Sr5ScMn2O10 (I4/mmm)

The starting structure is that of Sr5Ni2BiO10 (I4/mmm), with Ni replaced by Mn, and Bi replaced by Sc.

VASP relaxed the atoms and the lattice in PBE+U, with PBE PAW potentials (O, Sc_sv, Mn_pv, Sr_sv), a 520 eV cutoff, Gaussian smearing of 0.05 eV, U = 3.9 eV on Mn d and 4×4×4 k-points along the computed cell's own vectors. r2SCAN was run once at that geometry, with no U, from the same starting spins. The spins are collinear and spin–orbit coupling is left out, so no moment has an orbital part. An atom's moment is the part within a sphere round it, so the atoms' moments needn't add up to the cell's. In a test, such moments on V to Ni lay typically 0.2 to 0.4 μB from measured ordered moments. In a test, a search of spin orders like the one below ended with antiparallel spins for three in four known antiferromagnets, and with parallel ones for seven in eight ferromagnets.

Computing times, on virtual CPUs of a shared server
Method | k-points | Work | Runs | Total CPU time
PBE+U (VASP) | 4×4×4 | 1 cell of 18 atoms, relaxed | 8 | 1.7 h
r2SCAN (VASP) | 4×4×4 | 1 cell of 18 atoms, fixed geometry | 1 | 28 min
A total includes any relaxation, mostly from another method's geometry, and further runs for band edges, spin states, other properties or references, whose cells and meshes can differ.

A machine-learned potential finds that the relaxed structure, once disturbed, distorts and gains about 67 meV per atom or more. In a metal, r2SCAN tends to overstate moments. The PBE+U formation energy is against the pure elements, each relaxed by the same method but with no U on Mn. It includes the fitted corrections of Wang et al. (2021) that the Materials Project uses: −0.687 eV for each O and −1.668 eV for each Mn. In a test on known compounds, such values lay typically 0.05 eV per atom from measured enthalpies, and over 0.18 in one case of ten. It doesn't show whether the crystal is stable against other compounds.

Net spin moment of the 18-atom cell: PBE+U gives 7.00 μB, r2SCAN gives 7.00 μB
Formation energy: PBE+U gives −2.846 eV/atom
Volume: PBE+U gives 14.18 Å³ per atom

In PBE+U the state given has parallel spins, and no gap or one of under 0.1 eV. Its spins started with sizes of 5 μB on Mn. The crystal was first relaxed from a start with parallel spins, and one other pattern of signs was then tried at that geometry. The first state is the one given. The other had antiparallel spins that cancel, and lay 139 meV per atom of Mn above it. An order that wasn't tried may lie lower. The relaxation kept the symmetry of the atoms and their starting spins. Any distortions of under 0.02 Å were then averaged out.

The crystal is tetragonal (I4/mmm). Its 18-atom cell in POSCAR format:
Sr5ScMn2O10
1.0
0 -5.3607 0
-5.3607 0 0
2.6804 -2.6804 -8.8807
O Sc Mn Sr
10 1 2 5
Direct
0.5 0 0.5
0 0.5 0.5
0.5 0.5 0.5
0 0 0.5
0.8655 0.1345 0.269
0.1345 0.8655 0.731
0.3873 0.6127 0.2255
0.6127 0.3873 0.7745
0 0.5 0
0.5 0 0
0.5 0.5 0
0.2449 0.7551 0.5103
0.7551 0.2449 0.4897
0 0 0
0.3555 0.1445 0.2891
0.8555 0.6445 0.2891
0.6445 0.8555 0.7109
0.1445 0.3555 0.7109

Spin moments in μB, in the same order of atoms:
PBE+U: −0.02 −0.02 −0.02 −0.02 −0.07 −0.07 −0.01 −0.01 0.00 0.00 0.00 3.52 3.52 0.00 0.00 0.00 0.00 0.00
r2SCAN: 0.04 0.04 0.04 0.04 −0.01 −0.01 0.00 0.00 0.00 0.00 0.00 3.29 3.29 0.00 0.00 0.00 0.00 0.00